Computed properties of Ag6AsPSe8 (Pm)

Ag6AsPSe8 was modelled from Ag3PSe4 (Pmn21) by replacing 50% of the P by As in an ordered pattern.

How was it computed?
r2SCAN: meta-GGA DFT (VASP), gave the structure
G0W0@r2SCAN: many-body GW (VASP), at the r2SCAN geometry
PBEsol: plane-wave DFT (VASP), relaxed for itself

Computing times, on virtual CPUs of a shared Intel Xeon server
Method | k-points | One run
r2SCAN (VASP) | 3×3×4 | not given
PBEsol (VASP) | 3×3×4 | not given
SCAN (VASP) | 3×3×4 | not given
TASK (GPAW) | 3×3×4 | 4.2 min on 8 CPUs
HSE06 (VASP) | 2×2×2 | not given
HSE03 (VASP) | 2×2×2 | not given
G0W0@r2SCAN (VASP) | 2×2×2 | not given
evGW0@r2SCAN (VASP) | 1×1×2 | not given
One run is the wall time to compute the 16-atom cell from scratch, at fixed geometry with those k-points, plus any analysis of its bands, orbitals and charges, which differs between methods.

The G0W0@r2SCAN gap is rough, as its basis and k-mesh aren't fully converged. The formation energy's elemental references include orthorhombic P.

Where are the atoms?
data_Ag6AsPSe8
_symmetry_space_group_name_H-M 'Pm'
_symmetry_Int_Tables_number 6
_cell_length_a 6.711
_cell_length_b 8.021
_cell_length_c 7.375
_cell_angle_alpha 90
_cell_angle_beta 90
_cell_angle_gamma 90
loop_
_atom_site_label
_atom_site_fract_x
_atom_site_fract_y
_atom_site_fract_z
As1 0.5415 0 0.8014
P1 0.0369 0.5 0.1985
Se1 0.3733 0 0.082
Se2 0.8761 0.5 0.9339
Se3 0.8917 0 0.8118
Se4 0.3685 0.5 0.1875
Se5 0.4414 0.235 0.6323
Se6 0.942 0.2769 0.3603
Ag1 0.95 0 0.165
Ag2 0.4428 0.5 0.8393
Ag3 0.5706 0.2088 0.2795
Ag4 0.068 0.2969 0.7182

What is known of its stability?
At 0 K, PBEsol finds no imaginary vibration at the zone centre.

What does the calculation predict?
Method | Band gap (eV) | Formation energy (eV/atom) | Volume per atom (Å³) | Bulk modulus (GPa)
r2SCAN | 0.49 | −0.136 | 24.81 | 40
G0W0@r2SCAN | 1.05 | n/a | n/a | n/a
PBEsol | 0.05 | −0.049 | 23.74 | 45

In r2SCAN the gap is indirect; the valence edge is mainly Se p and Ag d. The self-consistent evGW0@r2SCAN in the program VASP gives a band gap of 1.02 eV.